Relaxed structures: LuVO4

In LuVO4, one Lu atom in 8 was replaced by K, Ag or Bi. All runs used one cell of 48 atoms, in which the atoms and the lattice relaxed.

LuVO4 (I41/a), relaxed in HISS:
{"group": "I4_1/a", "origin": 2, "cell": {"a": 4.952, "c": 10.996}, "sites": [["Lu", "4a", 0, 0.25, 0.125], ["O", "16f", 0.1468, 0.004, 0.2948], ["V", "4b", 0, 0.25, 0.625]]}

K substituting for Lu in LuVO4 (I41/a), 1 in 8, spin-polarized, relaxed in r2SCAN:
{"group": "I-4", "cell": {"a": 7.074, "c": 22.29}, "sites": [["K", "2a", 0, 0, 0], ["Lu", "2b", 0, 0, 0.5], ["Lu", "2c", 0, 0.5, 0.25], ["Lu", "2d", 0, 0.5, 0.75], ["Lu", "8g", 0.2493, 0.7502, 0.874], ["O", "8g", 0.039, 0.2988, 0.3304], ["O", "8g", 0.0448, 0.3047, 0.8331], ["O", "8g", 0.0492, 0.1999, 0.2099], ["O", "8g", 0.0495, 0.2049, 0.7093], ["O", "8g", 0.0517, 0.8138, 0.5866], ["O", "8g", 0.053, 0.7829, 0.0912], ["O", "8g", 0.0598, 0.6792, 0.9532], ["O", "8g", 0.0644, 0.7059, 0.4615], ["V", "4e", 0, 0, 0.2511], ["V", "4f", 0, 0.5, 0.5008], ["V", "8g", 0.2447, 0.2481, 0.3702]]}

K substituting for Lu in LuVO4 (I41/a), 1 in 8, spin-polarized, relaxed in PBEsol:
{"group": "I-4", "cell": {"a": 7.048, "c": 22.192}, "sites": [["K", "2a", 0, 0, 0], ["Lu", "2b", 0, 0, 0.5], ["Lu", "2c", 0, 0.5, 0.25], ["Lu", "2d", 0, 0.5, 0.75], ["Lu", "8g", 0.2496, 0.7499, 0.8741], ["O", "8g", 0.0383, 0.2988, 0.33], ["O", "8g", 0.0437, 0.3046, 0.8327], ["O", "8g", 0.0492, 0.2003, 0.2096], ["O", "8g", 0.0494, 0.2056, 0.709], ["O", "8g", 0.0518, 0.8139, 0.5865], ["O", "8g", 0.0521, 0.7826, 0.0912], ["O", "8g", 0.0595, 0.6801, 0.9529], ["O", "8g", 0.0644, 0.7064, 0.4614], ["V", "4e", 0, 0, 0.2512], ["V", "4f", 0, 0.5, 0.5009], ["V", "8g", 0.2448, 0.2478, 0.3701]]}

K substituting for Lu in LuVO4 (I41/a), 1 in 8, spin-polarized, relaxed in r2SCAN+D3(BJ)-ATM:
{"group": "I-4", "cell": {"a": 7.059, "c": 22.221}, "sites": [["K", "2a", 0, 0, 0], ["Lu", "2b", 0, 0, 0.5], ["Lu", "2c", 0, 0.5, 0.25], ["Lu", "2d", 0, 0.5, 0.75], ["Lu", "8g", 0.2493, 0.7505, 0.8739], ["O", "8g", 0.039, 0.2986, 0.3304], ["O", "8g", 0.0445, 0.3044, 0.833], ["O", "8g", 0.0489, 0.2002, 0.2098], ["O", "8g", 0.0493, 0.2051, 0.7092], ["O", "8g", 0.0511, 0.8134, 0.5865], ["O", "8g", 0.0529, 0.7827, 0.091], ["O", "8g", 0.0593, 0.6797, 0.9532], ["O", "8g", 0.0641, 0.7062, 0.4614], ["V", "4e", 0, 0, 0.2511], ["V", "4f", 0, 0.5, 0.5007], ["V", "8g", 0.2448, 0.248, 0.3703]]}

Ag substituting for Lu in LuVO4 (I41/a), 1 in 8, relaxed in r2SCAN:
48
Lattice="4.9774 4.9793 0.0285 4.957 -4.9589 -0.0944 0.0627 -5.1049 -11.1159" pbc="T T T"
Lu 9.956 -5.056 -11.168
V 2.519 -7.484 -11.059
Lu 4.971 -5.029 -11.125
O 3.819 -8.279 -10.254
O 6.212 -6.774 -10.324
O 3.78 -3.251 -10.3
O 6.23 -1.739 -10.127
O 3.774 -5.789 -9.309
O 1.257 -4.273 -9.254
O 6.198 -4.3 -9.242
O 3.766 -0.824 -9.243
Lu 5 -7.537 -8.391
V 2.51 -5.061 -8.376
V 7.486 -5.047 -8.377
Lu 5.005 -2.556 -8.329
O 6.732 -6.34 -7.522
O 3.278 -3.797 -7.502
O 8.258 -3.78 -7.493
O 6.732 -1.341 -7.447
O 4.244 -6.33 -6.571
O 5.807 -3.808 -6.512
O 4.228 -1.39 -6.516
O 5.775 1.207 -6.433
V 5.031 -5.093 -5.646
Lu 2.55 -2.633 -5.581
Lu 7.504 -2.542 -5.605
V 4.984 -0.107 -5.609
O 3.823 -4.318 -4.784
O 6.207 -0.87 -4.745
O 3.72 0.61 -4.67
O 1.338 -0.93 -4.621
O 8.848 -1.9 -3.866
O 6.286 -3.287 -3.701
O 3.749 -1.83 -3.73
O 6.427 1.582 -3.574
V 5.012 -2.519 -2.83
Lu 2.513 -0.083 -2.81
V 5.055 2.442 -2.762
Ag 7.357 0.077 -2.503
O 4.176 -3.737 -1.928
O 0.736 -1.212 -1.883
O 5.678 -1.176 -1.904
O 4.216 1.205 -1.895
O 8.172 -1.152 -1.079
O 3.222 -1.16 -0.921
O 1.673 1.243 -0.907
O 6.604 1.375 -0.72
V 7.359 -2.425 -0.143

Ag substituting for Lu in LuVO4 (I41/a), 1 in 8, relaxed in PBEsol:
48
Lattice="4.9603 4.9671 0.029 4.9365 -4.9433 -0.096 0.0623 -5.0936 -11.0648" pbc="T T T"
Lu 4.953 -5.013 -11.075
Lu 9.919 -5.043 -11.118
V 2.51 -7.459 -11.004
O 6.181 -6.753 -10.273
O 3.769 -3.243 -10.251
O 3.809 -8.262 -10.205
O 6.205 -1.729 -10.067
O 3.761 -5.777 -9.273
O 1.249 -4.258 -9.221
O 6.169 -4.287 -9.205
O 3.753 -0.824 -9.204
Lu 4.98 -7.516 -8.356
V 2.497 -5.05 -8.339
V 7.456 -5.032 -8.335
Lu 4.982 -2.551 -8.291
O 6.7 -6.327 -7.482
O 3.265 -3.785 -7.464
O 8.229 -3.763 -7.453
O 6.699 -1.34 -7.406
O 4.221 -6.316 -6.551
O 5.788 -3.797 -6.491
O 4.206 -1.394 -6.492
O 5.756 1.209 -6.407
V 5.011 -5.082 -5.624
Lu 2.54 -2.629 -5.554
Lu 7.475 -2.536 -5.582
V 4.965 -0.108 -5.587
O 3.806 -4.305 -4.759
O 6.187 -0.868 -4.718
O 1.337 -0.933 -4.592
O 3.701 0.604 -4.645
O 8.82 -1.897 -3.863
O 6.267 -3.276 -3.693
O 3.734 -1.825 -3.716
O 6.415 1.579 -3.556
V 4.997 -2.509 -2.813
Lu 2.503 -0.082 -2.796
V 5.046 2.436 -2.748
Ag 7.334 0.081 -2.486
O 4.153 -3.734 -1.923
O 0.735 -1.2 -1.865
O 5.663 -1.161 -1.892
O 4.198 1.199 -1.885
O 8.146 -1.146 -1.079
O 6.596 -3.704 -1.012
O 3.218 -1.152 -0.923
O 6.573 1.38 -0.716
V 7.327 -2.414 -0.148

Ag substituting for Lu in LuVO4 (I41/a), 1 in 8, relaxed in r2SCAN+D3(BJ)-ATM:
48
Lattice="4.9687 4.9706 0.0281 4.9465 -4.9484 -0.092 0.0596 -5.0925 -11.0748" pbc="T T T"
Lu 4.961 -5.017 -11.084
Lu 9.934 -5.043 -11.127
V 2.512 -7.468 -11.02
O 6.198 -6.757 -10.281
O 3.773 -3.244 -10.26
O 3.809 -8.264 -10.214
O 6.216 -1.733 -10.087
O 3.764 -5.778 -9.275
O 1.253 -4.262 -9.224
O 6.183 -4.288 -9.21
O 3.756 -0.823 -9.212
Lu 4.988 -7.519 -8.359
V 2.502 -5.05 -8.343
V 7.469 -5.034 -8.343
Lu 4.992 -2.55 -8.299
O 6.714 -6.324 -7.489
O 3.27 -3.786 -7.47
O 8.241 -3.768 -7.461
O 6.713 -1.336 -7.415
O 4.229 -6.314 -6.547
O 5.794 -3.799 -6.487
O 4.217 -1.384 -6.492
O 5.765 1.207 -6.412
V 5.017 -5.081 -5.62
Lu 2.544 -2.627 -5.558
Lu 7.486 -2.534 -5.582
V 4.975 -0.104 -5.586
O 3.813 -4.306 -4.756
O 6.195 -0.865 -4.719
O 1.332 -0.93 -4.599
O 3.713 0.616 -4.649
O 8.826 -1.885 -3.848
O 6.273 -3.281 -3.691
O 3.74 -1.821 -3.718
O 6.415 1.579 -3.566
V 5.001 -2.512 -2.819
Lu 2.509 -0.08 -2.798
V 5.045 2.442 -2.753
Ag 7.345 0.077 -2.502
O 4.165 -3.727 -1.918
O 0.736 -1.208 -1.871
O 5.668 -1.173 -1.893
O 4.206 1.207 -1.887
O 8.159 -1.149 -1.079
O 3.219 -1.158 -0.919
O 1.671 1.24 -0.909
O 6.592 1.371 -0.724
V 7.346 -2.419 -0.143

Ag substituting for Lu in LuVO4 (I41/a), 1 in 8, relaxed in HSE06:
48
Lattice="4.9584 4.9695 0.0326 4.9494 -4.9604 -0.117 0.0882 -5.1289 -11.2559" pbc="T T T"
Lu 9.942 -5.075 -11.311
Lu 4.96 -5.038 -11.263
V 2.53 -7.484 -11.189
O 6.221 -6.796 -10.499
O 3.827 -8.276 -10.404
O 3.757 -3.257 -10.444
O 6.23 -1.756 -10.261
O 3.775 -5.791 -9.434
O 1.271 -4.291 -9.359
O 6.2 -4.331 -9.351
O 3.76 -0.831 -9.342
Lu 5.005 -7.553 -8.507
V 2.522 -5.072 -8.499
V 7.483 -5.069 -8.499
Lu 5.009 -2.571 -8.426
O 6.746 -6.358 -7.655
O 3.275 -3.825 -7.622
O 8.247 -3.813 -7.618
O 6.748 -1.357 -7.571
O 4.276 -6.35 -6.669
O 5.813 -3.827 -6.604
O 4.234 -1.417 -6.599
O 5.76 1.179 -6.504
V 5.056 -5.116 -5.75
Lu 2.557 -2.668 -5.657
Lu 7.522 -2.569 -5.706
V 4.985 -0.142 -5.695
O 3.852 -4.365 -4.903
O 6.207 -0.896 -4.872
O 1.363 -0.932 -4.704
O 3.734 0.554 -4.742
O 8.882 -1.981 -3.94
O 3.788 -1.88 -3.773
O 6.256 -3.291 -3.734
O 6.438 1.52 -3.554
V 5.016 -2.54 -2.859
Lu 2.515 -0.109 -2.86
V 5.058 2.4 -2.785
Ag 7.34 0.069 -2.454
O 4.132 -3.77 -1.995
O 5.693 -1.144 -1.995
O 0.728 -1.23 -1.941
O 4.192 1.206 -1.905
O 8.14 -1.137 -1.087
O 6.583 -3.68 -1.026
O 3.204 -1.168 -0.935
O 6.572 1.402 -0.684
V 7.325 -2.419 -0.165

Ag substituting for Lu in LuVO4 (I41/a), 1 in 8, relaxed in HISS:
48
Lattice="4.9368 4.9477 0.0331 4.9306 -4.9415 -0.1145 0.0865 -5.1066 -11.1864" pbc="T T T"
Lu 9.9 -5.056 -11.246
Lu 4.943 -5.02 -11.194
V 2.522 -7.452 -11.119
O 6.203 -6.774 -10.436
O 3.734 -3.247 -10.377
O 3.808 -8.243 -10.34
O 6.207 -1.752 -10.196
O 3.755 -5.77 -9.376
O 1.269 -4.277 -9.304
O 6.177 -4.32 -9.293
O 3.738 -0.829 -9.284
Lu 4.986 -7.525 -8.455
V 2.509 -5.054 -8.447
V 7.452 -5.052 -8.444
Lu 4.984 -2.565 -8.375
O 6.72 -6.33 -7.603
O 3.256 -3.817 -7.572
O 8.208 -3.804 -7.568
O 6.719 -1.351 -7.523
O 4.26 -6.323 -6.624
O 5.783 -3.817 -6.56
O 4.216 -1.409 -6.553
O 5.73 1.168 -6.465
V 5.033 -5.097 -5.708
Lu 7.488 -2.563 -5.67
V 4.963 -0.143 -5.654
Lu 2.541 -2.661 -5.613
O 3.839 -4.353 -4.866
O 6.178 -0.889 -4.842
O 1.353 -0.926 -4.67
O 3.722 0.555 -4.706
O 8.85 -1.972 -3.905
O 6.219 -3.273 -3.714
O 3.781 -1.871 -3.747
O 6.411 1.499 -3.523
V 4.994 -2.528 -2.84
Lu 2.507 -0.099 -2.839
V 5.039 2.391 -2.766
Ag 7.311 0.07 -2.429
O 4.103 -3.759 -1.994
O 5.684 -1.128 -1.997
O 0.727 -1.228 -1.926
O 4.174 1.214 -1.886
O 8.103 -1.127 -1.083
O 6.555 -3.654 -1.029
O 3.195 -1.169 -0.932
O 6.548 1.404 -0.679
V 7.301 -2.412 -0.164

Bi substituting for Lu in LuVO4 (I41/a), 1 in 8, relaxed in r2SCAN:
{"group": "I-4", "cell": {"a": 7.055, "c": 22.14}, "sites": [["Bi", "2a", 0, 0, 0], ["Lu", "2b", 0, 0, 0.5], ["Lu", "2c", 0, 0.5, 0.25], ["Lu", "2d", 0, 0.5, 0.75], ["Lu", "8g", 0.2481, 0.2485, 0.6261], ["O", "8g", 0.0442, 0.3019, 0.333], ["O", "8g", 0.046, 0.3035, 0.8337], ["O", "8g", 0.0482, 0.7957, 0.0873], ["O", "8g", 0.0497, 0.8071, 0.5859], ["O", "8g", 0.0512, 0.2033, 0.7096], ["O", "8g", 0.052, 0.2023, 0.2097], ["O", "8g", 0.0554, 0.6945, 0.957], ["O", "8g", 0.0577, 0.7037, 0.4605], ["V", "4e", 0, 0, 0.25], ["V", "4f", 0, 0.5, 0.0002], ["V", "8g", 0.2482, 0.7518, 0.6273]]}

Bi substituting for Lu in LuVO4 (I41/a), 1 in 8, relaxed in PBEsol:
{"group": "I-4", "cell": {"a": 7.032, "c": 22.039}, "sites": [["Bi", "2a", 0, 0, 0], ["Lu", "2b", 0, 0, 0.5], ["Lu", "2c", 0, 0.5, 0.25], ["Lu", "2d", 0, 0.5, 0.75], ["Lu", "8g", 0.2479, 0.2484, 0.6262], ["O", "8g", 0.0435, 0.302, 0.3327], ["O", "8g", 0.0452, 0.3037, 0.8334], ["O", "8g", 0.0475, 0.7954, 0.0871], ["O", "8g", 0.0492, 0.8074, 0.5857], ["O", "8g", 0.0512, 0.204, 0.7094], ["O", "8g", 0.052, 0.203, 0.2094], ["O", "8g", 0.0556, 0.6947, 0.9568], ["O", "8g", 0.0581, 0.7046, 0.4602], ["V", "4e", 0, 0, 0.25], ["V", "4f", 0, 0.5, 0.0004], ["V", "8g", 0.2481, 0.7518, 0.6274]]}

Bi substituting for Lu in LuVO4 (I41/a), 1 in 8, relaxed in r2SCAN+D3(BJ)-ATM:
{"group": "I-4", "cell": {"a": 7.042, "c": 22.074}, "sites": [["Bi", "2a", 0, 0, 0], ["Lu", "2b", 0, 0, 0.5], ["Lu", "2c", 0, 0.5, 0.25], ["Lu", "2d", 0, 0.5, 0.75], ["Lu", "8g", 0.2481, 0.2485, 0.6261], ["O", "8g", 0.044, 0.3017, 0.3328], ["O", "8g", 0.0457, 0.3033, 0.8336], ["O", "8g", 0.048, 0.7953, 0.0871], ["O", "8g", 0.0494, 0.807, 0.5858], ["O", "8g", 0.0509, 0.2035, 0.7095], ["O", "8g", 0.0517, 0.2026, 0.2095], ["O", "8g", 0.0551, 0.6947, 0.9569], ["O", "8g", 0.0576, 0.704, 0.4603], ["V", "4e", 0, 0, 0.25], ["V", "4f", 0, 0.5, 0.0003], ["V", "8g", 0.2481, 0.7517, 0.6273]]}

Bi substituting for Lu in LuVO4 (I41/a), 1 in 8, relaxed in HSE06:
{"group": "I-4", "cell": {"a": 7.053, "c": 22.256}, "sites": [["Bi", "2a", 0, 0, 0], ["Lu", "2b", 0, 0, 0.5], ["Lu", "2c", 0, 0.5, 0.25], ["Lu", "2d", 0, 0.5, 0.75], ["Lu", "8g", 0.2483, 0.2488, 0.6261], ["O", "8g", 0.0465, 0.3029, 0.3335], ["O", "8g", 0.0485, 0.3046, 0.8342], ["O", "8g", 0.0502, 0.7976, 0.0876], ["O", "8g", 0.0516, 0.8075, 0.5863], ["O", "8g", 0.0526, 0.2011, 0.7101], ["O", "8g", 0.0531, 0.2002, 0.2101], ["O", "8g", 0.0564, 0.6935, 0.9577], ["O", "8g", 0.058, 0.7012, 0.4609], ["V", "4e", 0, 0, 0.25], ["V", "4f", 0, 0.5, 0], ["V", "8g", 0.2483, 0.2484, 0.3729]]}

Bi substituting for Lu in LuVO4 (I41/a), 1 in 8, relaxed in HISS:
{"group": "I-4", "cell": {"a": 7.027, "c": 22.133}, "sites": [["Bi", "2a", 0, 0, 0], ["Lu", "2b", 0, 0, 0.5], ["Lu", "2c", 0, 0.5, 0.25], ["Lu", "2d", 0, 0.5, 0.75], ["Lu", "8g", 0.2483, 0.2488, 0.626], ["O", "8g", 0.0471, 0.3026, 0.3335], ["O", "8g", 0.049, 0.3043, 0.8342], ["O", "8g", 0.0509, 0.7975, 0.0875], ["O", "8g", 0.0522, 0.8072, 0.5862], ["O", "8g", 0.0522, 0.2005, 0.7101], ["O", "8g", 0.0528, 0.1996, 0.2101], ["O", "8g", 0.056, 0.6931, 0.9578], ["O", "8g", 0.0577, 0.7006, 0.4608], ["V", "4e", 0, 0, 0.25], ["V", "4f", 0, 0.5, 0.0001], ["V", "8g", 0.2483, 0.2484, 0.3729]]}
